Relaxed structures: In4Ga3AlSb8

In In4Ga3AlSb8, every Sb atom was replaced by P or As. Each began in the structure of In4Ga3AlSb8, and the atoms and the lattice relaxed within its symmetry.

In4Ga3AlSb8 (P-4m2), relaxed in PBEsol (VASP):
{"group": "P-4m2", "cell": {"a": 4.473, "c": 25.31}, "sites": [["Al", "1d", 0, 0, 0.5], ["Ga", "1a", 0, 0, 0], ["Ga", "2e", 0, 0, 0.2497], ["In", "2f", 0.5, 0.5, 0.1248], ["In", "2f", 0.5, 0.5, 0.3745], ["Sb", "2g", 0, 0.5, 0.0581], ["Sb", "2g", 0, 0.5, 0.3078], ["Sb", "2g", 0, 0.5, 0.5587], ["Sb", "2g", 0, 0.5, 0.8085]]}

In4Ga3AlP8 (P-4m2), relaxed in PBEsol (VASP):
{"group": "P-4m2", "cell": {"a": 3.996, "c": 22.712}, "sites": [["Al", "1d", 0, 0, 0.5], ["Ga", "1a", 0, 0, 0], ["Ga", "2e", 0, 0, 0.25], ["In", "2f", 0.5, 0.5, 0.125], ["In", "2f", 0.5, 0.5, 0.3749], ["P", "2g", 0, 0.5, 0.0572], ["P", "2g", 0, 0.5, 0.3071], ["P", "2g", 0, 0.5, 0.5571], ["P", "2g", 0, 0.5, 0.8072]]}

In4Ga3AlAs8 (P-4m2), relaxed in PBEsol (VASP):
{"group": "P-4m2", "cell": {"a": 4.153, "c": 23.542}, "sites": [["Al", "1d", 0, 0, 0.5], ["As", "2g", 0, 0.5, 0.0576], ["As", "2g", 0, 0.5, 0.3077], ["As", "2g", 0, 0.5, 0.5572], ["As", "2g", 0, 0.5, 0.8075], ["Ga", "1a", 0, 0, 0], ["Ga", "2e", 0, 0, 0.2501], ["In", "2f", 0.5, 0.5, 0.1251], ["In", "2f", 0.5, 0.5, 0.3751]]}

In4Ga3AlAs8 (P-4m2), held on the lattice of In4Ga3AlSb8, relaxed in r2SCAN (VASP):
{"group": "P-4m2", "cell": {"a": 4.488, "c": 25.442}, "sites": [["Al", "1d", 0, 0, 0.5], ["As", "2g", 0, 0.5, 0.0586], ["As", "2g", 0, 0.5, 0.3092], ["As", "2g", 0, 0.5, 0.5571], ["As", "2g", 0, 0.5, 0.8079], ["Ga", "1a", 0, 0, 0], ["Ga", "2e", 0, 0, 0.2507], ["In", "2f", 0.5, 0.5, 0.1254], ["In", "2f", 0.5, 0.5, 0.3759]]}

In4Ga3AlAs8 (P-4m2), held on the lattice of In4Ga3AlSb8, relaxed in PBEsol (VASP):
{"group": "P-4m2", "cell": {"a": 4.473, "c": 25.311}, "sites": [["Al", "1d", 0, 0, 0.5], ["As", "2g", 0, 0.5, 0.0585], ["As", "2g", 0, 0.5, 0.3091], ["As", "2g", 0, 0.5, 0.5574], ["As", "2g", 0, 0.5, 0.808], ["Ga", "1a", 0, 0, 0], ["Ga", "2e", 0, 0, 0.2506], ["In", "2f", 0.5, 0.5, 0.1253], ["In", "2f", 0.5, 0.5, 0.3758]]}
